Relaxed structures: LiFe6Ge4

Films of LiFe6Ge4 with (0001) faces were cut to different thicknesses. Each has the bulk's composition, and bare surfaces. The in-plane lattice was held at the bulk's, and all atoms relaxed.

LiFe6Ge4 (R-3m), spin-polarized, relaxed in PBEsol (VASP):
{"group": "R-3m", "cell": {"a": 4.945, "c": 19.062}, "sites": [["Fe", "18h", 0.0093, 0.5046, 0.1044], ["Ge", "6c", 0, 0, 0.127], ["Ge", "6c", 0, 0, 0.3316], ["Li", "3a", 0, 0, 0]]}

The (0001) surface of LiFe6Ge4 (R-3m), 6.4 Å film, spin-polarized, relaxed in PBEsol (VASP):
11
Lattice="4.9446 0 0 -2.4723 4.2821 0 0 0 17.8404" pbc="T T F"
Ge 0 2.855 6.364
Fe 1.236 0.714 6.954
Fe 3.708 0.714 6.954
Fe 2.472 2.855 6.954
Ge 0 0 8.92
Ge 2.472 1.427 8.92
Li 0 2.855 8.92
Fe 1.236 0.714 10.886
Fe 3.708 0.714 10.886
Fe 2.472 2.855 10.886
Ge 0 2.855 11.476

The (0001) surface of LiFe6Ge4 (R-3m), 12.7 Å film, spin-polarized, relaxed in PBEsol (VASP):
22
Lattice="4.9446 0 0 -2.4723 4.2821 0 0 0 24.1949" pbc="T T F"
Ge 0 2.855 6.335
Fe 1.243 0.718 6.977
Fe 3.702 0.718 6.977
Fe 2.472 2.847 6.977
Li 0 2.855 8.835
Ge 0 0 8.922
Ge 2.472 1.427 8.951
Fe 1.206 0.696 10.935
Fe 3.739 0.696 10.935
Fe 2.472 2.89 10.935
Ge 0 2.855 11.304
Ge 2.472 1.427 12.89
Fe 0 1.392 13.259
Fe -1.266 3.586 13.259
Fe 1.266 3.586 13.259
Ge 0 2.855 15.244
Ge 0 0 15.273
Li 2.472 1.427 15.36
Fe 0 1.435 17.218
Fe -1.229 3.564 17.218
Fe 1.229 3.564 17.218
Ge 2.472 1.427 17.86

The (0001) surface of LiFe6Ge4 (R-3m), 19.1 Å film, spin-polarized, relaxed in PBEsol (VASP):
33
Lattice="4.9446 0 0 -2.4723 4.2821 0 0 0 30.5494" pbc="T T F"
Ge 0 2.855 6.342
Fe 1.243 0.718 6.976
Fe 3.701 0.718 6.976
Fe 2.472 2.847 6.976
Ge 0 0 8.918
Ge 2.472 1.427 8.948
Li 0 2.855 8.852
Fe 1.205 0.695 10.928
Fe 3.74 0.695 10.928
Fe 2.472 2.891 10.928
Ge 0 2.855 11.321
Ge 2.472 1.427 12.865
Fe 0 1.39 13.281
Fe -1.268 3.587 13.281
Fe 1.268 3.587 13.281
Ge 0 2.855 15.245
Ge 0 0 15.304
Li 2.472 1.427 15.275
Fe 0 1.465 17.268
Fe -1.204 3.55 17.268
Fe 1.204 3.55 17.268
Ge 2.472 1.427 17.685
Ge 0 0 19.228
Fe -1.205 2.159 19.621
Fe 1.205 2.159 19.621
Fe 0 4.246 19.621
Ge 2.472 1.427 21.601
Ge 0 2.855 21.632
Li 0 0 21.697
Fe 2.472 0.008 23.573
Fe 1.243 2.137 23.573
Fe 3.701 2.137 23.573
Ge 0 0 24.208
